Relaxed structures: CrFe2

Films of CrFe2 with (10-10) faces were cut to different thicknesses. Each has the bulk's composition, and bare surfaces. Indices refer to the conventional cell of the ordered crystal (P-3m1). On the cubic axes of the simpler crystal in which Cr and Fe aren't told apart, (10-10) is of the type {211}. The in-plane lattice was held at the bulk's, and all atoms relaxed.

CrFe2 (P-3m1), spin-polarized, relaxed in PBEsol:
{"group": "P-3m1", "cell": {"a": 3.958, "c": 2.401}, "sites": [["Cr", "1b", 0, 0, 0.5], ["Fe", "2d", "1/3", "2/3", 0.8313]]}

The (10-10) surface of CrFe2 (P-3m1), 3.4 Å film, spin-polarized, relaxed in PBEsol (doubtful):
3
Lattice="3.9577 0 0 0 2.4005 0 0 0 15.2869" pbc="T T F"
Fe 0 2.019 6.594
Cr 1.979 1.2 7.643
Fe 0 0.382 8.693

The (10-10) surface of CrFe2 (P-3m1), 6.9 Å film, spin-polarized, relaxed in PBEsol:
6
Lattice="3.9577 0 0 0 2.4005 0 0 0 18.7173" pbc="T T F"
Fe 0 2.042 6.59
Cr 1.979 1.228 7.639
Fe 0 0.4 8.794
Fe 1.979 2.001 9.924
Cr 0 1.172 11.078
Fe 1.979 0.359 12.128

The (10-10) surface of CrFe2 (P-3m1), 10.3 Å film, spin-polarized, relaxed in PBEsol:
9
Lattice="3.9577 0 0 0 2.4005 0 0 0 22.1477" pbc="T T F"
Fe 0 2.055 6.592
Cr 1.979 1.235 7.64
Fe 0 0.394 8.79
Fe 1.979 1.98 9.923
Cr 0 1.2 11.074
Fe 1.979 0.42 12.225
Fe 0 2.007 13.358
Cr 1.979 1.166 14.508
Fe 0 0.346 15.556

The (10-10) surface of CrFe2 (P-3m1), 13.7 Å film, spin-polarized, relaxed in PBEsol:
12
Lattice="3.9577 0 0 0 2.4005 0 0 0 25.578" pbc="T T F"
Fe 0 2.066 6.601
Cr 1.979 1.24 7.635
Fe 0 0.402 8.791
Fe 1.979 1.99 9.923
Cr 0 1.206 11.079
Fe 1.979 0.414 12.218
Fe 0 1.986 13.36
Cr 1.979 1.194 14.499
Fe 0 0.41 15.655
Fe 1.979 1.999 16.787
Cr 0 1.161 17.943
Fe 1.979 0.334 18.977
